Relaxed structures: GaAl7N8

In GaAl7N8, every Ga atom was replaced by B, Y or In. Each began in the structure of GaAl7N8, and the atoms and the lattice relaxed within its symmetry.

BAl7N8 (P3m1), unstable to distortion according to a learned potential, relaxed in PBE (VASP):
{"group": "P3m1", "cell": {"a": 3.073, "c": 19.75}, "sites": [["Al", "1b", "1/3", "2/3", 0.2495], ["Al", "1b", "1/3", "2/3", 0.5061], ["Al", "1b", "1/3", "2/3", 0.9929], ["Al", "1c", "2/3", "1/3", 0.1212], ["Al", "1c", "2/3", "1/3", 0.3778], ["Al", "1c", "2/3", "1/3", 0.6344], ["Al", "1c", "2/3", "1/3", 0.8643], ["B", "1b", "1/3", "2/3", 0.7577], ["N", "1b", "1/3", "2/3", 0.0892], ["N", "1b", "1/3", "2/3", 0.3458], ["N", "1b", "1/3", "2/3", 0.6025], ["N", "1b", "1/3", "2/3", 0.8345], ["N", "1c", "2/3", "1/3", 0.2175], ["N", "1c", "2/3", "1/3", 0.4741], ["N", "1c", "2/3", "1/3", 0.7316], ["N", "1c", "2/3", "1/3", 0.9607]]}

YAl7N8 (P3m1), relaxed in PBE (VASP):
{"group": "P3m1", "cell": {"a": 3.194, "c": 20.744}, "sites": [["Al", "1b", "1/3", "2/3", 0.011], ["Al", "1b", "1/3", "2/3", 0.2501], ["Al", "1b", "1/3", "2/3", 0.4893], ["Al", "1c", "2/3", "1/3", 0.1305], ["Al", "1c", "2/3", "1/3", 0.3697], ["Al", "1c", "2/3", "1/3", 0.6086], ["Al", "1c", "2/3", "1/3", 0.8918], ["N", "1b", "1/3", "2/3", 0.1033], ["N", "1b", "1/3", "2/3", 0.3425], ["N", "1b", "1/3", "2/3", 0.5816], ["N", "1b", "1/3", "2/3", 0.8632], ["N", "1c", "2/3", "1/3", 0.2229], ["N", "1c", "2/3", "1/3", 0.462], ["N", "1c", "2/3", "1/3", 0.6999], ["N", "1c", "2/3", "1/3", 0.984], ["Y", "1b", "1/3", "2/3", 0.7497]]}

InAl7N8 (P3m1), relaxed in PBE (VASP):
{"group": "P3m1", "cell": {"a": 3.177, "c": 20.597}, "sites": [["Al", "1b", "1/3", "2/3", 0.008], ["Al", "1b", "1/3", "2/3", 0.2502], ["Al", "1b", "1/3", "2/3", 0.4924], ["Al", "1c", "2/3", "1/3", 0.1291], ["Al", "1c", "2/3", "1/3", 0.3713], ["Al", "1c", "2/3", "1/3", 0.6132], ["Al", "1c", "2/3", "1/3", 0.8869], ["In", "1b", "1/3", "2/3", 0.7515], ["N", "1b", "1/3", "2/3", 0.1006], ["N", "1b", "1/3", "2/3", 0.3428], ["N", "1b", "1/3", "2/3", 0.5849], ["N", "1b", "1/3", "2/3", 0.8592], ["N", "1c", "2/3", "1/3", 0.2217], ["N", "1c", "2/3", "1/3", 0.4638], ["N", "1c", "2/3", "1/3", 0.7048], ["N", "1c", "2/3", "1/3", 0.9796]]}

InAl7N8 (P3m1), held on the lattice of GaAl7N8, relaxed in PBE (VASP):
{"group": "P3m1", "cell": {"a": 3.139, "c": 20.193}, "sites": [["Al", "1b", "1/3", "2/3", 0.0079], ["Al", "1b", "1/3", "2/3", 0.2499], ["Al", "1b", "1/3", "2/3", 0.4919], ["Al", "1c", "2/3", "1/3", 0.1289], ["Al", "1c", "2/3", "1/3", 0.3709], ["Al", "1c", "2/3", "1/3", 0.6126], ["Al", "1c", "2/3", "1/3", 0.8869], ["In", "1b", "1/3", "2/3", 0.7518], ["N", "1b", "1/3", "2/3", 0.101], ["N", "1b", "1/3", "2/3", 0.3429], ["N", "1b", "1/3", "2/3", 0.5849], ["N", "1b", "1/3", "2/3", 0.8596], ["N", "1c", "2/3", "1/3", 0.222], ["N", "1c", "2/3", "1/3", 0.4639], ["N", "1c", "2/3", "1/3", 0.7047], ["N", "1c", "2/3", "1/3", 0.9801]]}
